CdAg2VS4 (I-4)

CdAg2VS4 was derived from MgAg2TiS4 (I-4) by replacing Mg by Cd, then replacing Ti by V.

The geometry is from r2SCAN (our DFT code, 500 eV cutoff) under symmetry constraints. Single-point runs followed with PBEsol+SOC (VASP). Values from PBEsol (our DFT code) follow a separate relaxation.

Computing times, on virtual CPUs of a shared AMD EPYC server
Method | k-points | One run
r2SCAN (our DFT code) | 9×9×9 | 95 s on 4 CPUs
PBEsol (our DFT code) | 9×9×9 | 3.6 min on 1 CPU
PBEsol+SOC (VASP) | 9×9×9 | not given
OFR2 (VASP) | 9×9×9 | not given
r2SCAN+rVV10 (our DFT code) | 9×9×9 | 1.9 min on 2 CPUs
HSE06 (our DFT code) | 9×9×9 | 2.8 min on 16 CPUs
One run is the wall time to compute the 8-atom cell from scratch, at fixed geometry with those k-points, plus any analysis of its bands, orbitals and charges, which differs between methods.

r2SCAN tends to overstate a metal's moments. The formation energy's elemental references include the S8 molecule. The density of states is a broadened average over interpolated bands, and can be 20% or more from the value at the Fermi level itself. Bulk CdAg2VS4 was computed with parallel spins. At its relaxed geometry under PBEsol, the lower of two antiparallel starts ends within 15 meV per magnetic atom, so the true order is left open.

Formation energy (eV/atom): r2SCAN gives −0.618, PBEsol gives −0.449
Spin moment per atom (μB): r2SCAN gives 0.12, PBEsol gives 0.12, PBEsol+SOC gives 0.12
Volume per atom (Å³): r2SCAN gives 22.79, PBEsol gives 21.87
Density of states at E_F (states/eV per atom): r2SCAN gives 0.30, PBEsol gives 0.35, PBEsol+SOC gives 0.37

It has no band gap in r2SCAN, and the states at the Fermi level are mainly V d. PBEsol+DMFT in the program w2dynamics has no result, as its self-consistent loop didn't settle.

At 0 K, r2SCAN finds no imaginary vibration at the zone centre.

{"space_group": "I-4 (No. 82)", "abc_angstrom": [5.765, 5.765, 10.973], "angles": [90, 90, 90], "sites": [["Cd", "2b", 0, 0, 0.5], ["S", "8g", 0.2263, 0.2748, 0.3642], ["V", "2c", 0, 0.5, 0.25], ["Ag", "2a", 0, 0, 0], ["Ag", "2d", 0.5, 0, 0.25]]}